Crystal record: Ti2Ir5Mn (Amm2)

This crystal was built from Ta2Ir5Co (Amm2) by replacing Co by Mn, then replacing Ta by Ti.

How was it computed?
VASP relaxed the cell in r2SCAN, with PBE PAW potentials (Ti_sv, Mn_pv, Ir), a 500 eV cutoff, Gaussian smearing of 0.1 eV. A copy was also relaxed with PBEsol (VASP) and the machine-learned potential PET-OMat-S.

Computing times, on virtual CPUs of a shared Intel Xeon server
Method | k-points | One run
r2SCAN (VASP) | 9×8×8 | not given
PBEsol (VASP) | 9×8×8 | not given
PET-OMat-S | n/a | under 1 s on 1 CPU
PBEsol+DMFT (w2dynamics) | 8×8×8 | 12 min on 16 CPUs
One run is the wall time to compute the 8-atom cell from scratch, at fixed geometry with those k-points, plus any analysis of its bands, orbitals and charges, which differs between methods. DMFT's k-points and times are for primitive cells, which can have fewer atoms, and one run covers its bands and all the iterations of its loop.

r2SCAN tends to overstate a metal's moments. The formation energy's elemental references include antiferromagnetic fcc Mn. The density of states is a broadened average over interpolated bands, and can be 20% or more from the value at the Fermi level itself. The spins were started parallel, and another order may lie lower.

What does the calculation predict?
Property | Method and value
Formation energy (eV/atom) | r2SCAN gives −0.707, PBEsol gives −0.606, PET-OMat-S gives −0.618
Spin moment per atom (μB) | r2SCAN gives 0.43, PBEsol gives 0.36
Volume per atom (Å³) | r2SCAN gives 14.40, PBEsol gives 13.97, PET-OMat-S gives 14.46
Bulk modulus (GPa) | PET-OMat-S gives 210
Density of states at E_F (states/eV per atom) | r2SCAN gives 0.71, PBEsol gives 0.85

It has no band gap in r2SCAN, and the states at the Fermi level are mainly Ir d and Ti d. Dynamical mean-field theory (PBEsol+DMFT in w2dynamics; U = 6 eV and J = 0.76 eV on Mn d; U = 3.7 eV and J = 0.57 eV on Ti d) describes the paramagnet at 600 K. Such results depend on U and J. The paramagnet is a metal whose carriers scatter off the localised d electrons of Mn, so no mass enhancement is given. It has unscreened d moments of up to 3.1 μB.

What is known of its stability?
At 0 K, PET-OMat-S finds no imaginary vibration in a supercell of 64 atoms.

Where are the atoms?
The crystal is orthorhombic (Amm2). Its primitive cell in extended XYZ format, in Å:
8
Lattice="-4.4115 0 0 0 -2.7843 4.6887 0 2.7843 4.6887" pbc="T T T"
Mn 0 0 4.594
Ti 0 0 9.329
Ti -2.206 0 6.35
Ir -2.206 0 1.604
Ir 0 -1.403 6.999
Ir 0 1.403 6.999
Ir -2.206 1.37 3.964
Ir -2.206 -1.37 3.964